Orthorhombic ScCoPd from first principles

This crystal was modelled from ScRuPd (Imma; itself made from ScIr2 by substitution) by replacing Ru by Co.

How was it computed?
VASP relaxed the cell in PBE, with PBE PAW potentials (Sc_sv, Co, Pd), a 450 eV cutoff, Gaussian smearing of 0.1 eV. A copy was also relaxed with the machine-learned potential MACE-MPA-0.

Computing times, on virtual CPUs of a shared server
Method | k-points | One run
PBE (VASP) | 10×10×10 | 3.6 min on 4 CPUs
MACE-MPA-0 | n/a | under 1 s on 1 CPU
One run is the wall time to compute the 6-atom cell from scratch, at fixed geometry with those k-points, plus any analysis of its bands, orbitals and charges, which differs between methods.

The density of states is a broadened average over interpolated bands, and can be 20% or more from the value at the Fermi level itself. Bulk ScCoPd was computed with parallel spins. At its relaxed geometry under PBE, the lower of two antiparallel starts ends about 20 meV per magnetic atom higher, and no other order was tried.

What does the calculation predict?
Property | PBE | MACE-MPA-0
Formation energy (eV/atom) | −0.481 | −0.477
Spin moment per atom (μB) | 0.33 | n/a
Volume per atom (Å³) | 15.64 | 15.65
Bulk modulus (GPa) | n/a | 115
Density of states at E_F (states/eV per atom) | 0.87 | n/a

It has no band gap in PBE.

What is known of its stability?
At 0 K, MACE-MPA-0 finds it unstable, with imaginary vibration at the zone centre (down to 31i cm⁻¹).

Where are the atoms?
data_ScCoPd
_symmetry_space_group_name_H-M 'Imma'
_symmetry_Int_Tables_number 74
_cell_length_a 4.845
_cell_length_b 5.293
_cell_length_c 7.319
_cell_angle_alpha 90
_cell_angle_beta 90
_cell_angle_gamma 90
loop_
_atom_site_label
_atom_site_fract_x
_atom_site_fract_y
_atom_site_fract_z
Sc1 0 0.75 0.1158
Co1 0.25 0.25 0.25
Pd1 0 0 0.5